Relaxed structures: Mg2ZnO3

One point defect at a time was put into Mg2ZnO3: O vacancy (site 2 of 4); Mg vacancy (site 3 of 3). The perfect cell has 48 atoms. Its lattice was held, and the atoms relaxed.

Mg2ZnO3 (Cmmm), relaxed in r2SCAN:
{"group": "Cmmm", "cell": {"a": 4.228, "b": 12.69, "c": 4.225}, "sites": [["Mg", "2b", 0, 0.5, 0], ["Mg", "2d", 0, 0, 0.5], ["Mg", "4j", 0, 0.3332, 0.5], ["O", "2a", 0, 0, 0], ["O", "2c", 0, 0.5, 0.5], ["O", "4i", 0, 0.3354, 0], ["O", "4j", 0, 0.1673, 0.5], ["Zn", "4i", 0, 0.1673, 0]]}

Mg2ZnO3 (Cmmm), relaxed in PBEsol:
{"group": "Cmmm", "cell": {"a": 4.234, "b": 12.702, "c": 4.23}, "sites": [["Mg", "2b", 0, 0.5, 0], ["Mg", "2d", 0, 0, 0.5], ["Mg", "4j", 0, 0.333, 0.5], ["O", "2a", 0, 0, 0], ["O", "2c", 0, 0.5, 0.5], ["O", "4i", 0, 0.3351, 0], ["O", "4j", 0, 0.1672, 0.5], ["Zn", "4i", 0, 0.1674, 0]]}

Mg2ZnO3 (Cmmm), relaxed in r2SCAN+D3(BJ):
{"group": "Cmmm", "cell": {"a": 4.209, "b": 12.633, "c": 4.207}, "sites": [["Mg", "2b", 0, 0.5, 0], ["Mg", "2d", 0, 0, 0.5], ["Mg", "4j", 0, 0.3332, 0.5], ["O", "2a", 0, 0, 0], ["O", "2c", 0, 0.5, 0.5], ["O", "4i", 0, 0.3354, 0], ["O", "4j", 0, 0.1673, 0.5], ["Zn", "4i", 0, 0.1673, 0]]}

A neutral O vacancy (site 2 of 4) in Mg2ZnO3 (Cmmm), 48-atom cell, relaxed in r2SCAN:
47
Lattice="2.1142 -6.3449 4.2255 2.1142 6.3449 4.2255 -8.4567 0 0" pbc="T T T"
Mg -6.347 -2.135 2.112
O -4.226 -2.132 2.102
Mg -2.106 -2.121 2.102
O 0.002 -2.12 2.114
O -6.344 -0.01 2.101
Mg -4.229 -0.007 2.115
O -2.11 -0.005 2.1
Mg -6.342 2.128 2.135
O -4.226 2.118 2.096
Mg -2.111 2.109 2.109
O 0.001 2.102 2.105
Mg 0.004 -0.001 2.188
Zn -6.341 -4.397 4.215
O -4.232 -4.279 4.218
O 0.007 -4.279 4.211
Zn -2.113 -4.206 4.215
Zn -4.246 -2.151 4.206
Zn 0.021 -2.151 4.224
O -6.341 -2.116 4.215
O -2.113 -2.095 4.215
Mg -6.341 -0.013 4.215
O -4.224 -0.009 4.197
Mg -2.113 -0.003 4.215
O -0.001 -0.009 4.232
O -6.341 2.056 4.215
O -2.113 2.08 4.215
Zn -4.27 2.151 4.202
Zn 0.045 2.151 4.227
Zn -2.113 4.191 4.215
O -4.219 4.259 4.216
O -0.006 4.259 4.213
Zn -6.341 4.623 4.215
Mg -4.229 -0.001 6.241
O -4.227 -2.12 6.315
Mg -2.119 -2.121 6.328
O 0.001 -2.132 6.327
Mg 2.122 -2.135 6.317
O -2.115 -0.005 6.33
Mg 0.004 -0.007 6.314
O 2.119 -0.01 6.328
O -4.226 2.102 6.324
Mg -2.114 2.109 6.32
O 0.001 2.118 6.334
Mg 2.117 2.128 6.294
Mg -2.037 -0.001 8.447
O 0.002 -0.002 8.44
Mg 2.04 -0.001 8.433

A neutral O vacancy (site 2 of 4) in Mg2ZnO3 (Cmmm), 48-atom cell, relaxed in PBEsol:
47
Lattice="2.1171 -6.351 4.2305 2.1171 6.351 4.2305 -8.4683 0 0" pbc="T T T"
Mg -6.355 -2.137 2.115
O -4.232 -2.131 2.106
Mg -2.11 -2.124 2.105
O 0.002 -2.121 2.118
O -6.354 -0.009 2.103
Mg -4.234 -0.006 2.115
O -2.111 -0.005 2.101
Mg -6.351 2.131 2.133
O -4.232 2.119 2.099
Mg -2.114 2.114 2.111
O 0.001 2.105 2.108
Mg 0.004 -0.001 2.183
Zn -6.35 -4.387 4.22
O -4.236 -4.279 4.223
O 0.005 -4.279 4.216
Zn -2.115 -4.209 4.22
Zn -4.25 -2.151 4.21
Zn 0.019 -2.151 4.229
O -6.35 -2.123 4.22
O -2.115 -2.098 4.22
Mg -6.35 -0.009 4.22
O -4.231 -0.006 4.202
Mg -2.115 -0.002 4.22
O 0 -0.006 4.237
O -6.35 2.076 4.22
O -2.115 2.085 4.22
Zn -4.27 2.151 4.207
Zn 0.04 2.151 4.232
Zn -2.115 4.195 4.22
O -4.222 4.259 4.222
O -0.008 4.259 4.218
Zn -6.35 4.575 4.22
O -4.232 -2.121 6.321
Mg -2.121 -2.124 6.334
O 0.002 -2.131 6.333
Mg 2.124 -2.137 6.324
Mg -4.235 -0.001 6.256
O -2.12 -0.005 6.339
Mg 0.004 -0.006 6.324
O 2.123 -0.009 6.336
O -4.232 2.105 6.331
Mg -2.117 2.114 6.329
O 0.001 2.119 6.341
Mg 2.12 2.131 6.306
Mg 2.049 -0.002 8.444
Mg -2.046 -0.002 8.456
O 0.002 -0.003 8.45

A neutral Mg vacancy (site 3 of 3) in Mg2ZnO3 (Cmmm), 48-atom cell, spin-polarized, relaxed in r2SCAN:
{"group": "C2/m", "cell": {"a": 9.45, "b": 12.69, "c": 8.457, "beta": 116.58}, "sites": [["Mg", "2c", 0, 0, 0.5], ["Mg", "4g", 0, 0.3372, 0], ["Mg", "4h", 0, 0.3347, 0.5], ["Mg", "4i", 0.0049, 0.5, 0.2535], ["Mg", "4i", 0.2415, 0, 0.878], ["Mg", "4i", 0.2427, 0, 0.3642], ["Mg", "8j", 0.0001, 0.1624, 0.7569], ["O", "2b", 0, 0.5, 0], ["O", "2d", 0, 0.5, 0.5], ["O", "4g", 0, 0.1787, 0], ["O", "4h", 0, 0.1697, 0.5], ["O", "4i", 0.0007, 0, 0.2658], ["O", "4i", 0.2333, 0.5, 0.8666], ["O", "4i", 0.249, 0.5, 0.3744], ["O", "8j", 0.0032, 0.3333, 0.2528], ["O", "8j", 0.248, 0.1656, 0.8754], ["O", "8j", 0.2495, 0.1661, 0.3733], ["Zn", "8j", 0.2422, 0.1617, 0.1202], ["Zn", "8j", 0.2487, 0.1665, 0.6254]]}

A neutral Mg vacancy (site 3 of 3) in Mg2ZnO3 (Cmmm), 48-atom cell, spin-polarized, relaxed in PBEsol:
{"group": "C2/m", "cell": {"a": 9.461, "b": 12.702, "c": 8.468, "beta": 116.58}, "sites": [["Mg", "2c", 0, 0, 0.5], ["Mg", "4g", 0, 0.3371, 0], ["Mg", "4h", 0, 0.3345, 0.5], ["Mg", "4i", 0.0048, 0.5, 0.2535], ["Mg", "4i", 0.2415, 0, 0.8782], ["Mg", "4i", 0.2427, 0, 0.3641], ["Mg", "8j", 0.0001, 0.1626, 0.7569], ["O", "2b", 0, 0.5, 0], ["O", "2d", 0, 0.5, 0.5], ["O", "4g", 0, 0.1784, 0], ["O", "4h", 0, 0.1696, 0.5], ["O", "4i", 0.0006, 0, 0.2657], ["O", "4i", 0.2335, 0.5, 0.8667], ["O", "4i", 0.2488, 0.5, 0.3743], ["O", "8j", 0.0031, 0.3333, 0.2528], ["O", "8j", 0.2481, 0.1662, 0.8752], ["O", "8j", 0.2495, 0.1666, 0.3736], ["Zn", "8j", 0.2421, 0.1618, 0.1202], ["Zn", "8j", 0.2488, 0.1666, 0.6254]]}

A neutral Mg vacancy (site 3 of 3) in Mg2ZnO3 (Cmmm), 48-atom cell, spin-polarized, relaxed in r2SCAN+D3(BJ):
{"group": "C2/m", "cell": {"a": 9.407, "b": 12.633, "c": 8.419, "beta": 116.58}, "sites": [["Mg", "2c", 0, 0, 0.5], ["Mg", "4g", 0, 0.3371, 0], ["Mg", "4h", 0, 0.3346, 0.5], ["Mg", "4i", 0.0047, 0.5, 0.2534], ["Mg", "4i", 0.2416, 0, 0.8781], ["Mg", "4i", 0.2427, 0, 0.3642], ["Mg", "8j", 0.0002, 0.1623, 0.7569], ["O", "2b", 0, 0.5, 0], ["O", "2d", 0, 0.5, 0.5], ["O", "4g", 0, 0.1783, 0], ["O", "4h", 0, 0.1696, 0.5], ["O", "4i", 0.0006, 0, 0.2654], ["O", "4i", 0.2339, 0.5, 0.8669], ["O", "4i", 0.2489, 0.5, 0.3744], ["O", "8j", 0.0026, 0.3332, 0.2526], ["O", "8j", 0.2482, 0.1657, 0.8752], ["O", "8j", 0.2495, 0.1661, 0.3736], ["Zn", "8j", 0.2423, 0.1617, 0.1203], ["Zn", "8j", 0.2488, 0.1665, 0.6254]]}
